Relaxed structures: ScGeBi3Te7

In ScGeBi3Te7, every Te atom was replaced by S or Se. Each began in the structure of ScGeBi3Te7, and the atoms and the lattice relaxed within its symmetry.

ScGeBi3S7 (P3m1), relaxed in rev-vdW-DF2 (VASP):
{"group": "P3m1", "cell": {"a": 3.924, "c": 21.646}, "sites": [["Bi", "1a", 0, 0, 0.8388], ["Bi", "1c", "2/3", "1/3", 0.1577], ["Bi", "1c", "2/3", "1/3", 0.421], ["Ge", "1b", "1/3", "2/3", 0.9983], ["S", "1a", 0, 0, 0.0696], ["S", "1a", 0, 0, 0.3523], ["S", "1b", "1/3", "2/3", 0.2279], ["S", "1b", "1/3", "2/3", 0.5123], ["S", "1b", "1/3", "2/3", 0.7696], ["S", "1c", "2/3", "1/3", 0.6376], ["S", "1c", "2/3", "1/3", 0.929], ["Sc", "1a", 0, 0, 0.586]]}

ScGeBi3Se7 (P3m1), relaxed in rev-vdW-DF2 (VASP):
{"group": "P3m1", "cell": {"a": 4.067, "c": 22.568}, "sites": [["Bi", "1a", 0, 0, 0.8394], ["Bi", "1c", "2/3", "1/3", 0.1578], ["Bi", "1c", "2/3", "1/3", 0.4199], ["Ge", "1b", "1/3", "2/3", 0.9986], ["Sc", "1a", 0, 0, 0.5849], ["Se", "1a", 0, 0, 0.0704], ["Se", "1a", 0, 0, 0.3489], ["Se", "1b", "1/3", "2/3", 0.2304], ["Se", "1b", "1/3", "2/3", 0.5115], ["Se", "1b", "1/3", "2/3", 0.7681], ["Se", "1c", "2/3", "1/3", 0.6404], ["Se", "1c", "2/3", "1/3", 0.9298]]}
